Relaxed structures: KH2N

In KH2N, one K atom in 16 was replaced by Ca or Rb. All runs used one cell of 64 atoms, in which the atoms and the lattice relaxed.

KH2N (P21212), relaxed in HSE06:
{"group": "P2_12_12", "cell": {"a": 4.614, "b": 5.48, "c": 4.309}, "sites": [["H", "4c", 0.1028, 0.8843, 0.5494], ["K", "2b", 0, 0.5, 0.9228], ["N", "2a", 0, 0, 0.6994]]}

KH2N (P21212), relaxed in r2SCAN+D3(BJ) (doubtful: the cells may differ in a second way, such as a distortion that only some of them made, so their differences needn't come from the stated change):
{"group": "P2_12_12", "cell": {"a": 4.566, "b": 5.319, "c": 4.04}, "sites": [["H", "4c", 0.0859, 0.8697, 0.5075], ["K", "2b", 0, 0.5, 0.9219], ["N", "2a", 0, 0, 0.6666]]}

Rb substituting for K in KH2N (P21212), 1 in 16, relaxed in HSE06:
64
Lattice="-9.0002 0.0007 4.8804 8.2103 0.0007 6.1166 0.3949 9.2365 -5.4973" pbc="T T T"
H -2.23 8.847 -2.18
H 2.117 8.97 -1.791
K -0.22 7.037 -1.383
N 1.408 4.734 -1.28
K 4.061 7.045 -1.088
H -2.33 5.208 -0.913
H 2.007 5.198 -0.594
H -6.271 7.481 0.269
H -1.994 2.999 0.561
H -2.009 7.491 0.583
H 2.329 2.889 0.91
H 2.318 7.534 0.909
N -5.675 7.049 0.977
K -4.058 4.726 1.097
N -1.414 2.521 1.254
N -1.406 7.043 1.276
H 6.571 7.432 1.27
Rb 0.271 0.116 1.401
K 0.265 4.76 1.394
N 2.931 2.419 1.59
H -6.367 6.579 1.565
N 2.914 7.032 1.571
K 4.548 4.742 1.703
H -2.117 2.036 1.814
H -2.09 6.555 1.856
N 7.188 6.947 1.926
H 2.24 1.988 2.207
H 2.22 6.592 2.178
H 6.515 6.469 2.529
H -6.901 4.27 3.007
H -2.613 4.29 3.301
H -2.613 8.889 3.341
H 1.702 8.869 3.505
H 1.675 4.262 3.631
K -4.939 2.424 3.79
N -3.306 0.115 3.889
H 5.971 4.261 3.939
N -3.304 4.735 3.908
K -0.673 2.451 4.099
K -0.673 7.018 4.096
H -6.963 0.498 4.208
N 0.984 4.735 4.216
N 1.013 0.153 4.31
K 3.657 2.426 4.42
K 3.659 7.043 4.397
N 5.296 0.117 4.545
N 5.28 4.735 4.525
H -2.701 0.58 4.569
H -2.706 5.179 4.609
K 7.993 2.432 4.706
H 1.584 5.207 4.895
H 1.593 0.6 5.023
H 5.889 0.622 5.207
H -2.396 2.915 6.113
H 1.916 2.877 6.411
K -4.426 0.116 6.591
N -1.802 2.426 6.785
K -0.206 0.116 6.894
K -0.131 4.709 6.907
N 2.516 2.437 7.11
K 4.139 0.116 7.206
H -2.498 1.978 7.385
H 1.832 1.936 7.681
N 0.631 0.08 9.625

Rb substituting for K in KH2N (P21212), 1 in 16, relaxed in PBEsol:
64
Lattice="-8.7191 0.0001 4.6865 7.9598 0.0001 5.8845 0.3796 9.1763 -5.2853" pbc="T T T"
H -2.053 8.775 -2.124
H 2.162 8.897 -1.746
K -0.161 6.993 -1.323
N 1.449 4.703 -1.224
K 3.985 7 -1.044
H -2.153 5.187 -0.835
H 2.049 5.179 -0.527
H -6.182 7.446 0.207
H -2.035 2.992 0.486
H -2.049 7.456 0.52
H 2.151 2.885 0.835
H 2.144 7.503 0.829
N -5.586 7.002 0.927
K -3.987 4.696 1.048
N -1.454 2.504 1.191
N -1.445 6.995 1.223
H 6.265 7.398 1.187
Rb 0.207 0.115 1.343
K 0.205 4.726 1.334
N 2.754 2.403 1.527
H -6.281 6.521 1.525
N 2.74 6.99 1.503
K 4.353 4.71 1.634
H -2.159 2.008 1.764
H -2.132 6.496 1.815
N 6.881 6.902 1.855
H 2.043 6.536 2.119
H 2.06 1.96 2.154
H 6.205 6.413 2.47
H -6.577 4.226 2.858
H -2.425 4.246 3.142
H -2.42 8.817 3.179
H 1.764 8.789 3.339
H 1.737 4.221 3.462
K -4.735 2.405 3.647
N -3.116 0.112 3.746
H 5.9 4.219 3.761
N -3.118 4.703 3.761
K -0.599 2.434 3.94
K -0.599 6.971 3.943
H -6.639 0.509 4.081
N 1.042 4.703 4.06
N 1.072 0.155 4.153
K 3.599 6.998 4.231
K 3.597 2.408 4.255
N 5.221 0.118 4.374
H -2.511 0.589 4.437
N 5.206 4.703 4.359
K 7.801 2.412 4.528
H -2.52 5.159 4.472
H 1.644 5.185 4.75
H 1.653 0.616 4.876
H 5.814 0.631 5.05
H -2.421 2.91 5.827
H 1.755 2.869 6.123
K -4.338 0.115 6.329
N -1.825 2.411 6.512
K -0.244 0.115 6.623
K -0.176 4.68 6.637
N 2.357 2.415 6.832
K 3.966 0.115 6.926
H -2.524 1.95 7.121
H 1.671 1.902 7.415
N 0.705 0.075 9.256

Rb substituting for K in KH2N (P21212), 1 in 16, relaxed in r2SCAN (doubtful: the cells may differ in a second way, such as a distortion that only some of them made, so their differences needn't come from the stated change):
64
Lattice="-8.6134 0.0004 4.7474 7.8465 0.0004 5.9297 0.3834 9.3568 -5.3379" pbc="T T T"
H -2.009 8.973 -2.14
H 2.155 9.112 -1.763
K -0.15 7.131 -1.333
N 1.442 4.795 -1.238
K 3.938 7.139 -1.062
H -2.114 5.257 -0.843
H 2.038 5.249 -0.539
H -6.113 7.56 0.221
H -2.021 3.034 0.492
H -2.037 7.569 0.531
H 2.109 2.906 0.844
H 2.103 7.62 0.838
N -5.522 7.143 0.945
K -3.941 4.79 1.067
N -1.45 2.565 1.2
N -1.436 7.137 1.24
H 6.156 7.499 1.201
K 0.203 4.823 1.346
Rb 0.175 0.117 1.354
N 2.708 2.448 1.537
H -6.214 6.685 1.545
N 2.694 7.123 1.51
K 4.29 4.802 1.642
H -2.157 2.092 1.77
H -2.12 6.659 1.832
N 6.774 7.026 1.866
H 2.001 6.7 2.133
H 2.02 2.031 2.168
H 6.108 6.557 2.486
H -6.482 4.343 2.903
H -2.386 4.367 3.18
H -2.375 9.027 3.225
H 1.746 8.992 3.377
H 1.723 4.339 3.497
K -4.676 2.452 3.692
N -3.069 0.116 3.783
H 5.825 4.335 3.793
N -3.076 4.796 3.804
K -0.601 2.485 3.974
K -0.602 7.107 3.989
H -6.541 0.48 4.132
N 1.032 4.796 4.099
N 1.062 0.16 4.19
K 3.547 2.457 4.294
K 3.549 7.135 4.266
N 5.158 0.118 4.416
N 5.136 4.796 4.394
H -2.465 0.565 4.477
H -2.482 5.224 4.52
K 7.7 2.46 4.559
H 1.629 5.253 4.794
H 1.636 0.6 4.916
H 5.744 0.618 5.092
H -2.412 2.933 5.892
H 1.71 2.892 6.184
K -4.29 0.117 6.399
N -1.82 2.454 6.576
K -0.255 0.117 6.689
K -0.182 4.769 6.705
N 2.307 2.469 6.899
K 3.894 0.117 6.987
H -2.515 2.023 7.192
H 1.626 1.972 7.48
N 0.691 0.075 9.351

Rb substituting for K in KH2N (P21212), 1 in 16, relaxed in r2SCAN+D3(BJ) (doubtful: the cells may differ in a second way, such as a distortion that only some of them made, so their differences needn't come from the stated change):
64
Lattice="-8.4501 0.0001 4.6835 7.694 0.0001 5.8431 0.378 9.2968 -5.2631" pbc="T T T"
H -1.924 8.916 -2.125
H 2.165 9.07 -1.758
K -0.132 7.085 -1.312
N 1.454 4.765 -1.218
K 3.872 7.096 -1.05
H -2.025 5.211 -0.806
H 2.047 5.207 -0.51
H -6.041 7.498 0.195
H -2.023 3.013 0.453
H -2.044 7.508 0.501
H 2.022 2.879 0.81
H 2.018 7.569 0.8
N -5.453 7.095 0.929
K -3.879 4.758 1.054
N -1.461 2.554 1.176
N -1.447 7.093 1.222
H 5.984 7.434 1.166
Rb 0.147 0.116 1.333
K 0.191 4.795 1.327
N 2.619 2.434 1.513
H -6.144 6.65 1.539
N 2.604 7.078 1.481
K 4.195 4.771 1.614
H -2.172 2.096 1.753
H -2.129 6.626 1.825
N 6.605 6.975 1.839
H 1.91 6.676 2.117
H 1.932 2.031 2.155
H 5.946 6.516 2.474
H -6.308 4.323 2.849
H -2.294 4.352 3.118
H -2.278 8.984 3.166
H 1.757 8.939 3.314
H 1.74 4.323 3.429
K -4.579 2.434 3.645
N -2.973 0.115 3.731
H 5.764 4.318 3.72
N -2.983 4.765 3.754
K -0.583 2.469 3.913
K -0.585 7.06 3.939
N 1.051 4.765 4.043
N 1.077 0.16 4.132
H -6.369 0.459 4.101
K 3.489 2.443 4.234
K 3.491 7.087 4.203
N 5.075 4.765 4.333
N 5.095 0.118 4.357
H -2.369 0.546 4.436
K 7.565 2.444 4.491
H -2.392 5.178 4.481
H 1.646 5.206 4.75
H 1.646 0.591 4.867
H 5.675 0.614 5.04
H -2.414 2.904 5.785
H 1.626 2.853 6.072
K -4.22 0.116 6.31
N -1.824 2.436 6.479
K -0.263 0.116 6.594
K -0.188 4.734 6.609
N 2.222 2.452 6.801
K 3.809 0.116 6.887
H -2.518 2.021 7.107
H 1.545 1.961 7.392
N 0.711 0.073 9.222
